Relaxed structures: VWCr2

In VWCr2, every V atom was replaced by Ti, Nb or Ta. Each began in the structure of VWCr2, and the atoms and the lattice relaxed within its symmetry.

VWCr2 (Fm-3m), relaxed in SOGGA (VASP):
{"group": "Fm-3m", "cell": {"a": 5.873}, "sites": [["Cr", "8c", 0.25, 0.25, 0.25], ["V", "4a", 0, 0, 0], ["W", "4b", 0, 0, 0.5]]}

VWCr2 (Fm-3m), relaxed in LDA (Quantum ESPRESSO):
{"group": "Fm-3m", "cell": {"a": 5.836}, "sites": [["Cr", "8c", 0.25, 0.25, 0.25], ["V", "4a", 0, 0, 0], ["W", "4b", 0, 0, 0.5]]}

TiWCr2 (Fm-3m), relaxed in PBEsol (VASP):
{"group": "Fm-3m", "cell": {"a": 5.97}, "sites": [["Cr", "8c", 0.25, 0.25, 0.25], ["Ti", "4a", 0, 0, 0], ["W", "4b", 0, 0, 0.5]]}

TiWCr2 (Fm-3m), relaxed in LDA (Quantum ESPRESSO):
{"group": "Fm-3m", "cell": {"a": 5.921}, "sites": [["Cr", "8c", 0.25, 0.25, 0.25], ["Ti", "4a", 0, 0, 0], ["W", "4b", 0, 0, 0.5]]}

NbWCr2 (Fm-3m), relaxed in LDA (Quantum ESPRESSO):
{"group": "Fm-3m", "cell": {"a": 6.007}, "sites": [["Cr", "8c", 0.25, 0.25, 0.25], ["Nb", "4a", 0, 0, 0], ["W", "4b", 0, 0, 0.5]]}

TaWCr2 (Fm-3m), relaxed in SOGGA (VASP):
{"group": "Fm-3m", "cell": {"a": 6.043}, "sites": [["Cr", "8c", 0.25, 0.25, 0.25], ["Ta", "4a", 0, 0, 0], ["W", "4b", 0, 0, 0.5]]}

TaWCr2 (Fm-3m), relaxed in LDA (Quantum ESPRESSO):
{"group": "Fm-3m", "cell": {"a": 6.007}, "sites": [["Cr", "8c", 0.25, 0.25, 0.25], ["Ta", "4a", 0, 0, 0], ["W", "4b", 0, 0, 0.5]]}

NbWCr2 (Fm-3m), held on the lattice of VWCr2, spin-polarized, relaxed in r2SCAN (VASP):
{"group": "Fm-3m", "cell": {"a": 5.915}, "sites": [["Cr", "8c", 0.25, 0.25, 0.25], ["Nb", "4a", 0, 0, 0], ["W", "4b", 0, 0, 0.5]]}

NbWCr2 (Fm-3m), held on the lattice of VWCr2, spin-polarized, relaxed in PBEsol (VASP):
{"group": "Fm-3m", "cell": {"a": 5.883}, "sites": [["Cr", "8c", 0.25, 0.25, 0.25], ["Nb", "4a", 0, 0, 0], ["W", "4b", 0, 0, 0.5]]}

NbWCr2 (Fm-3m), held on the lattice of VWCr2, spin-polarized, relaxed in LDA (Quantum ESPRESSO):
{"group": "Fm-3m", "cell": {"a": 5.836}, "sites": [["Cr", "8c", 0.25, 0.25, 0.25], ["Nb", "4a", 0, 0, 0], ["W", "4b", 0, 0, 0.5]]}
